Relaxed structures: WSnO4

In WSnO4, one Sn atom in 4 was replaced by Al, Ga or In. All runs used one cell of 24 atoms, in which the atoms and the lattice relaxed.

WSnO4 (P213), relaxed in r2SCAN (VASP):
{"group": "P2_13", "cell": {"a": 7.348}, "sites": [["O", "4a", 0.1973, 0.6973, 0.8027], ["O", "12b", 0.0506, 0.6338, 0.2232], ["Sn", "4a", 0.1602, 0.3398, 0.6602], ["W", "4a", 0.1635, 0.1635, 0.1635]]}

WSnO4 (P213), relaxed in PBEsol (VASP):
{"group": "P2_13", "cell": {"a": 7.293}, "sites": [["O", "4a", 0.1937, 0.6937, 0.8063], ["O", "12b", 0.0495, 0.6333, 0.2199], ["Sn", "4a", 0.1568, 0.3432, 0.6568], ["W", "4a", 0.1652, 0.1652, 0.1652]]}

Al substituting for Sn in WSnO4 (P213), 1 in 4, spin-polarized, relaxed in r2SCAN (VASP):
{"group": "R3", "cell": {"a": 10.353, "c": 12.681}, "sites": [["Al", "3a", 0, 0, 0.7994], ["O", "3a", 0, 0, 0.3014], ["O", "9b", 0.0066, 0.1688, 0.1201], ["O", "9b", 0.0428, 0.8709, 0.7333], ["O", "9b", 0.079, 0.7454, 0.9742], ["O", "9b", 0.1266, 0.3657, 0.5694], ["O", "9b", 0.1829, 0.7282, 0.1807], ["Sn", "9b", 0.1053, 0.3921, 0.0532], ["W", "3a", 0, 0, 0.1618], ["W", "9b", 0.0534, 0.7777, 0.6149]]}

Al substituting for Sn in WSnO4 (P213), 1 in 4, spin-polarized, relaxed in PBEsol (VASP):
{"group": "R3", "cell": {"a": 10.285, "c": 12.513}, "sites": [["Al", "3a", 0, 0, 0.8045], ["O", "3a", 0, 0, 0.3056], ["O", "9b", 0.0067, 0.17, 0.1212], ["O", "9b", 0.054, 0.8785, 0.7351], ["O", "9b", 0.0781, 0.7403, 0.9748], ["O", "9b", 0.1303, 0.3705, 0.5631], ["O", "9b", 0.1911, 0.7305, 0.1825], ["Sn", "9b", 0.1038, 0.3952, 0.0512], ["W", "3a", 0, 0, 0.1631], ["W", "9b", 0.0547, 0.7808, 0.6144]]}

Ga substituting for Sn in WSnO4 (P213), 1 in 4, spin-polarized, relaxed in r2SCAN (VASP):
{"group": "R3", "cell": {"a": 10.304, "c": 12.76}, "sites": [["Ga", "3a", 0, 0, 0.8076], ["O", "3a", 0, 0, 0.3051], ["O", "9b", 0.0158, 0.1724, 0.1223], ["O", "9b", 0.0452, 0.8657, 0.7318], ["O", "9b", 0.0851, 0.7447, 0.97], ["O", "9b", 0.1331, 0.3747, 0.57], ["O", "9b", 0.1838, 0.7247, 0.1791], ["Sn", "9b", 0.1061, 0.395, 0.0542], ["W", "3a", 0, 0, 0.166], ["W", "9b", 0.0534, 0.7747, 0.6129]]}

Ga substituting for Sn in WSnO4 (P213), 1 in 4, spin-polarized, relaxed in PBEsol (VASP):
{"group": "R3", "cell": {"a": 10.224, "c": 12.673}, "sites": [["Ga", "3a", 0, 0, 0.8104], ["O", "3a", 0, 0, 0.3091], ["O", "9b", 0.0161, 0.1737, 0.1241], ["O", "9b", 0.0511, 0.8688, 0.7324], ["O", "9b", 0.0861, 0.7431, 0.9692], ["O", "9b", 0.1342, 0.3793, 0.5673], ["O", "9b", 0.1866, 0.7236, 0.1789], ["Sn", "9b", 0.1042, 0.3978, 0.0532], ["W", "3a", 0, 0, 0.1682], ["W", "9b", 0.0542, 0.6116, 0.2789]]}

In substituting for Sn in WSnO4 (P213), 1 in 4, spin-polarized, relaxed in r2SCAN (VASP):
{"group": "R3", "cell": {"a": 10.27, "c": 12.814}, "sites": [["In", "3a", 0, 0, 0.8341], ["O", "3a", 0, 0, 0.3081], ["O", "9b", 0.0305, 0.178, 0.1245], ["O", "9b", 0.0551, 0.8639, 0.7286], ["O", "9b", 0.0919, 0.7392, 0.9659], ["O", "9b", 0.151, 0.3934, 0.5667], ["O", "9b", 0.1875, 0.7214, 0.1783], ["Sn", "9b", 0.1098, 0.3992, 0.0553], ["W", "3a", 0, 0, 0.1691], ["W", "9b", 0.0516, 0.6136, 0.277]]}

In substituting for Sn in WSnO4 (P213), 1 in 4, spin-polarized, relaxed in PBEsol (VASP):
{"group": "R3", "cell": {"a": 10.186, "c": 12.804}, "sites": [["In", "3a", 0, 0, 0.8348], ["O", "3a", 0, 0, 0.3124], ["O", "9b", 0.033, 0.18, 0.1272], ["O", "9b", 0.0556, 0.8624, 0.7281], ["O", "9b", 0.0947, 0.7395, 0.9634], ["O", "9b", 0.1514, 0.399, 0.5673], ["O", "9b", 0.1867, 0.717, 0.1764], ["Sn", "9b", 0.1087, 0.4021, 0.0552], ["W", "3a", 0, 0, 0.1723], ["W", "9b", 0.0493, 0.6118, 0.2759]]}
